Computed properties of Pd3Ni2 (P4/mmm)

This crystal was modelled from Pd3Cu2 (P4/mmm) by replacing Cu by Ni.

r2SCAN: meta-GGA DFT (our DFT code), gave the structure
HSE06: hybrid DFT (our DFT code), at the r2SCAN geometry
PBEsol: plane-wave DFT (our DFT code), relaxed for itself
PBEsol+SOC: plane-wave DFT (VASP), at the r2SCAN geometry

Computing times, on virtual CPUs of a shared AMD EPYC server
Method | k-points | One run
r2SCAN (our DFT code) | 12×12×2 | 2.3 min on 1 CPU
r2SCAN (VASP) | 12×12×2 | not given
PBEsol (our DFT code) | 12×12×2 | 94 s on 1 CPU
PBEsol+SOC (VASP) | 12×12×2 | not given
TM (VASP) | 12×12×2 | not given
r2SCAN (our DFT code, second run) | 12×12×2 | 79 s on 1 CPU
HSE06 (our DFT code) | 11×11×2 | 2.1 min on 12 CPUs
HSEsol (our DFT code) | 11×11×2 | 69 s on 12 CPUs
One run is the wall time to compute the 10-atom cell from scratch, at fixed geometry with those k-points, plus any analysis of its bands, orbitals and charges, which differs between methods.

r2SCAN tends to overstate a metal's moments. HSE06 tends to make a metal's bands too wide and its moments too large, so a GGA is often nearer to measurement. The density of states is a broadened average over interpolated bands, and can be 20% or more from the value at the Fermi level itself. The spins were started parallel, and another order may lie lower.

The crystal is tetragonal (P4/mmm). Its primitive cell in extended XYZ format, in Å:
10
Lattice="2.7144 0 0 0 2.7144 0 0 0 18.0862" pbc="T T T"
Ni 1.357 1.357 1.756
Ni 1.357 1.357 16.33
Ni 1.357 1.357 5.286
Ni 1.357 1.357 12.8
Pd 0 0 0
Pd 1.357 1.357 9.043
Pd 0 0 3.531
Pd 0 0 14.555
Pd 0 0 7.001
Pd 0 0 11.085

Property | r2SCAN | HSE06 | PBEsol | PBEsol+SOC
Formation energy (eV/atom) | 0.008 | n/a | 0.029 | n/a
Spin moment per atom (μB) | 0.55 | 0.67 | 0.49 | 0.50
Volume per atom (Å³) | 13.33 | n/a | 13.01 | n/a
Bulk modulus (GPa) | n/a | n/a | 208 | n/a
Density of states at E_F (states/eV per atom) | 1.10 | 0.39 | 1.59 | 1.62
Shear modulus (GPa) | n/a | n/a | 79 | n/a

It has no band gap in r2SCAN, and the states at the Fermi level are mainly Ni d and Pd d. It has none in HSE06 or HSEsol either. The force field EAM disagrees on the shear modulus, giving 50 GPa.

At 0 K, PBEsol finds no imaginary vibration at the zone centre.